Relaxed structures: YGe2

Biaxial strain was applied to YGe2 in the (001) plane. Positive strain is tensile. The atoms and the rest of the lattice relaxed, so that the only stress is the imposed one.

YGe2 (I41/amd), -2% biaxial strain in the (001) plane, relaxed in r2SCAN (our DFT code):
{"group": "I4_1/amd", "origin": 2, "cell": {"a": 3.889, "c": 16.728}, "sites": [["Ge", "8e", 0, 0.25, 0.7965], ["Y", "4b", 0, 0.25, 0.375]]}

YGe2 (I41/amd), -2% biaxial strain in the (001) plane, relaxed in PBEsol (our DFT code):
{"group": "I4_1/amd", "origin": 2, "cell": {"a": 3.848, "c": 16.655}, "sites": [["Ge", "8e", 0, 0.25, 0.797], ["Y", "4b", 0, 0.25, 0.375]]}

YGe2 (I41/amd), -2% biaxial strain in the (001) plane, relaxed in HSE06 (our DFT code):
{"group": "I4_1/amd", "origin": 2, "cell": {"a": 3.887, "c": 16.747}, "sites": [["Ge", "8e", 0, 0.25, 0.7967], ["Y", "4b", 0, 0.25, 0.375]]}

YGe2 (I41/amd), -2% biaxial strain in the (001) plane, relaxed in LDA (CP2K):
{"group": "I4_1/amd", "origin": 2, "cell": {"a": 3.807, "c": 16.454}, "sites": [["Ge", "8e", 0, 0.25, 0.7966], ["Y", "4b", 0, 0.25, 0.375]]}

YGe2 (I41/amd), -1% biaxial strain in the (001) plane, relaxed in r2SCAN (our DFT code):
{"group": "I4_1/amd", "origin": 2, "cell": {"a": 3.929, "c": 16.605}, "sites": [["Ge", "8e", 0, 0.25, 0.7966], ["Y", "4b", 0, 0.25, 0.375]]}

YGe2 (I41/amd), -1% biaxial strain in the (001) plane, relaxed in PBEsol (our DFT code):
{"group": "I4_1/amd", "origin": 2, "cell": {"a": 3.887, "c": 16.524}, "sites": [["Ge", "8e", 0, 0.25, 0.797], ["Y", "4b", 0, 0.25, 0.375]]}

YGe2 (I41/amd), -1% biaxial strain in the (001) plane, relaxed in HSE06 (our DFT code):
{"group": "I4_1/amd", "origin": 2, "cell": {"a": 3.927, "c": 16.627}, "sites": [["Ge", "8e", 0, 0.25, 0.7968], ["Y", "4b", 0, 0.25, 0.375]]}

YGe2 (I41/amd), -1% biaxial strain in the (001) plane, relaxed in LDA (CP2K):
{"group": "I4_1/amd", "origin": 2, "cell": {"a": 3.846, "c": 16.324}, "sites": [["Ge", "8e", 0, 0.25, 0.7967], ["Y", "4b", 0, 0.25, 0.375]]}

YGe2 (I41/amd), +1% biaxial strain in the (001) plane, relaxed in r2SCAN (our DFT code):
{"group": "I4_1/amd", "origin": 2, "cell": {"a": 4.008, "c": 16.373}, "sites": [["Ge", "8e", 0, 0.25, 0.7966], ["Y", "4b", 0, 0.25, 0.375]]}

YGe2 (I41/amd), +1% biaxial strain in the (001) plane, relaxed in PBEsol (our DFT code):
{"group": "I4_1/amd", "origin": 2, "cell": {"a": 3.966, "c": 16.298}, "sites": [["Ge", "8e", 0, 0.25, 0.7968], ["Y", "4b", 0, 0.25, 0.375]]}

YGe2 (I41/amd), +1% biaxial strain in the (001) plane, relaxed in HSE06 (our DFT code):
{"group": "I4_1/amd", "origin": 2, "cell": {"a": 4.006, "c": 16.411}, "sites": [["Ge", "8e", 0, 0.25, 0.7967], ["Y", "4b", 0, 0.25, 0.375]]}

YGe2 (I41/amd), +1% biaxial strain in the (001) plane, relaxed in LDA (CP2K):
{"group": "I4_1/amd", "origin": 2, "cell": {"a": 3.924, "c": 16.094}, "sites": [["Ge", "8e", 0, 0.25, 0.7967], ["Y", "4b", 0, 0.25, 0.375]]}

YGe2 (I41/amd), +2% biaxial strain in the (001) plane, relaxed in r2SCAN (our DFT code):
{"group": "I4_1/amd", "origin": 2, "cell": {"a": 4.048, "c": 16.258}, "sites": [["Ge", "8e", 0, 0.25, 0.7966], ["Y", "4b", 0, 0.25, 0.375]]}

YGe2 (I41/amd), +2% biaxial strain in the (001) plane, relaxed in PBEsol (our DFT code):
{"group": "I4_1/amd", "origin": 2, "cell": {"a": 4.005, "c": 16.18}, "sites": [["Ge", "8e", 0, 0.25, 0.7967], ["Y", "4b", 0, 0.25, 0.375]]}

YGe2 (I41/amd), +2% biaxial strain in the (001) plane, relaxed in HSE06 (our DFT code):
{"group": "I4_1/amd", "origin": 2, "cell": {"a": 4.046, "c": 16.331}, "sites": [["Ge", "8e", 0, 0.25, 0.7966], ["Y", "4b", 0, 0.25, 0.375]]}

YGe2 (I41/amd), +2% biaxial strain in the (001) plane, relaxed in LDA (CP2K):
{"group": "I4_1/amd", "origin": 2, "cell": {"a": 3.962, "c": 15.979}, "sites": [["Ge", "8e", 0, 0.25, 0.7966], ["Y", "4b", 0, 0.25, 0.375]]}

YGe2 (I41/amd), +2% biaxial strain in the (001) plane, other dimensions held, relaxed in r2SCAN (our DFT code):
{"group": "I4_1/amd", "origin": 2, "cell": {"a": 4.048, "c": 16.485}, "sites": [["Ge", "8e", 0, 0.25, 0.7968], ["Y", "4b", 0, 0.25, 0.375]]}

YGe2 (I41/amd), +2% biaxial strain in the (001) plane, other dimensions held, relaxed in PBEsol (our DFT code):
{"group": "I4_1/amd", "origin": 2, "cell": {"a": 4.005, "c": 16.411}, "sites": [["Ge", "8e", 0, 0.25, 0.797], ["Y", "4b", 0, 0.25, 0.375]]}

YGe2 (I41/amd), +2% biaxial strain in the (001) plane, other dimensions held, relaxed in HSE06 (our DFT code):
{"group": "I4_1/amd", "origin": 2, "cell": {"a": 4.046, "c": 16.493}, "sites": [["Ge", "8e", 0, 0.25, 0.7969], ["Y", "4b", 0, 0.25, 0.375]]}

YGe2 (I41/amd), +2% biaxial strain in the (001) plane, other dimensions held, relaxed in LDA (CP2K):
{"group": "I4_1/amd", "origin": 2, "cell": {"a": 3.962, "c": 16.211}, "sites": [["Ge", "8e", 0, 0.25, 0.7968], ["Y", "4b", 0, 0.25, 0.375]]}
